Relaxed structures: Rb2NaAsF6

In Rb2NaAsF6, one Na atom in 4 was replaced by Mg, Cd or Pb. All runs used one cell of 40 atoms, in which the atoms and the lattice relaxed.

Rb2NaAsF6 (Fm-3m), relaxed in r2SCAN:
{"group": "Fm-3m", "cell": {"a": 8.628}, "sites": [["As", "4b", 0, 0, 0.5], ["F", "24e", 0, 0, 0.2617], ["Na", "4a", 0, 0, 0], ["Rb", "8c", 0.25, 0.25, 0.25]]}

Rb2NaAsF6 (Fm-3m), relaxed in r2SCAN+rVV10:
{"group": "Fm-3m", "cell": {"a": 8.567}, "sites": [["As", "4b", 0, 0, 0.5], ["F", "24e", 0, 0, 0.2606], ["Na", "4a", 0, 0, 0], ["Rb", "8c", 0.25, 0.25, 0.25]]}

Mg substituting for Na in Rb2NaAsF6 (Fm-3m), 1 in 4, spin-polarized, relaxed in r2SCAN:
{"group": "R3m", "cell": {"a": 12.186, "c": 14.923}, "sites": [["As", "3a", 0, 0, 0.5], ["As", "9b", 0.1667, 0.3334, 0.8336], ["F", "9b", 0.0771, 0.1542, 0.9238], ["F", "9b", 0.079, 0.158, 0.4204], ["F", "9b", 0.154, 0.077, 0.078], ["F", "9b", 0.1603, 0.0801, 0.5795], ["F", "18c", 0.0087, 0.2548, 0.7547], ["F", "18c", 0.0885, 0.4124, 0.9123], ["Mg", "3a", 0, 0, 0.0005], ["Na", "9b", 0.0004, 0.5002, 0.0002], ["Rb", "3a", 0, 0, 0.2483], ["Rb", "3a", 0, 0, 0.7519], ["Rb", "9b", 0.0026, 0.5013, 0.7497], ["Rb", "9b", 0.1678, 0.3357, 0.5843]]}

Mg substituting for Na in Rb2NaAsF6 (Fm-3m), 1 in 4, spin-polarized, relaxed in PBEsol:
{"group": "R3m", "cell": {"a": 12.197, "c": 14.931}, "sites": [["As", "3a", 0, 0, 0.5001], ["As", "9b", 0.0001, 0.5, 0.5003], ["F", "9b", 0.0779, 0.1557, 0.9226], ["F", "9b", 0.0791, 0.1582, 0.4207], ["F", "9b", 0.1556, 0.0778, 0.0784], ["F", "9b", 0.1594, 0.0797, 0.5794], ["F", "18c", 0.0091, 0.2546, 0.7549], ["F", "18c", 0.0883, 0.4122, 0.9122], ["Mg", "3a", 0, 0, 0.0004], ["Na", "9b", 0.0002, 0.5001, 0.0002], ["Rb", "3a", 0, 0, 0.2485], ["Rb", "3a", 0, 0, 0.7518], ["Rb", "9b", 0.0024, 0.5012, 0.7499], ["Rb", "9b", 0.1678, 0.3355, 0.5842]]}

Mg substituting for Na in Rb2NaAsF6 (Fm-3m), 1 in 4, spin-polarized, relaxed in r2SCAN+rVV10:
{"group": "R3m", "cell": {"a": 12.105, "c": 14.824}, "sites": [["As", "3a", 0, 0, 0.4995], ["As", "9b", 0.0002, 0.5001, 0.5005], ["F", "9b", 0.0772, 0.1544, 0.9234], ["F", "9b", 0.0781, 0.1561, 0.4193], ["F", "9b", 0.1542, 0.0771, 0.0778], ["F", "9b", 0.1635, 0.0817, 0.5791], ["F", "18c", 0.007, 0.2544, 0.7546], ["F", "18c", 0.0888, 0.4128, 0.9131], ["Mg", "3a", 0, 0, 0.0003], ["Na", "9b", 0.0013, 0.5006, 0.0004], ["Rb", "3a", 0, 0, 0.2477], ["Rb", "3a", 0, 0, 0.7504], ["Rb", "9b", 0.0027, 0.5013, 0.7502], ["Rb", "9b", 0.1672, 0.3345, 0.5846]]}

Cd substituting for Na in Rb2NaAsF6 (Fm-3m), 1 in 4, spin-polarized, relaxed in r2SCAN:
{"group": "Pm-3m", "cell": {"a": 8.729}, "sites": [["As", "1b", 0.5, 0.5, 0.5], ["As", "3d", 0, 0, 0.5], ["Cd", "1a", 0, 0, 0], ["F", "6e", 0, 0, 0.2636], ["F", "6f", 0.2637, 0.5, 0.5], ["F", "12h", 0, 0.2372, 0.5], ["Na", "3c", 0, 0.5, 0.5], ["Rb", "8g", 0.2523, 0.2523, 0.2523]]}

Cd substituting for Na in Rb2NaAsF6 (Fm-3m), 1 in 4, spin-polarized, relaxed in PBEsol:
{"group": "Pm-3m", "cell": {"a": 8.744}, "sites": [["As", "1b", 0.5, 0.5, 0.5], ["As", "3d", 0, 0, 0.5], ["Cd", "1a", 0, 0, 0], ["F", "6e", 0, 0, 0.2654], ["F", "6f", 0.2645, 0.5, 0.5], ["F", "12h", 0, 0.2362, 0.5], ["Na", "3c", 0, 0.5, 0.5], ["Rb", "8g", 0.2521, 0.2521, 0.2521]]}

Cd substituting for Na in Rb2NaAsF6 (Fm-3m), 1 in 4, spin-polarized, relaxed in r2SCAN+rVV10:
{"group": "Pm-3m", "cell": {"a": 8.668}, "sites": [["As", "1b", 0.5, 0.5, 0.5], ["As", "3d", 0, 0, 0.5], ["Cd", "1a", 0, 0, 0], ["F", "6e", 0, 0, 0.2625], ["F", "6f", 0.2626, 0.5, 0.5], ["F", "12h", 0, 0.2384, 0.5], ["Na", "3c", 0, 0.5, 0.5], ["Rb", "8g", 0.2524, 0.2524, 0.2524]]}
